Relaxed structures: C18H10Cl2N2O4

Hydrostatic pressure was applied to C18H10Cl2N2O4. The atoms and the lattice relaxed at each pressure.

C18H10Cl2N2O4 (P21/c), at 4 GPa, relaxed in HSE06+D3(BJ):
{"group": "P2_1/c", "cell": {"a": 11.732, "b": 3.465, "c": 16.974, "beta": 114.9}, "sites": [["C", "4e", 0.0128, 0.6588, 0.5809], ["C", "4e", 0.0997, 0.5082, 0.473], ["C", "4e", 0.1156, 0.688, 0.5585], ["C", "4e", 0.283, 0.0362, 0.3469], ["C", "4e", 0.2916, 0.1942, 0.2764], ["C", "4e", 0.3916, 0.0208, 0.4252], ["C", "4e", 0.4053, 0.1466, 0.7818], ["C", "4e", 0.4875, 0.6562, 0.6436], ["C", "4e", 0.4919, 0.6668, 0.0705], ["Cl", "4e", 0.0259, 0.662, 0.1782], ["H", "4e", 0.1964, 0.5796, 0.8444], ["H", "4e", 0.2109, 0.2086, 0.215], ["H", "4e", 0.2942, 0.7235, 0.4883], ["H", "4e", 0.3984, 0.5447, 0.638], ["H", "4e", 0.4044, 0.0151, 0.7241], ["N", "4e", 0.3893, 0.6366, 0.9962], ["O", "4e", 0.1924, 0.5153, 0.4541], ["O", "4e", 0.2157, 0.6508, 0.1021]]}
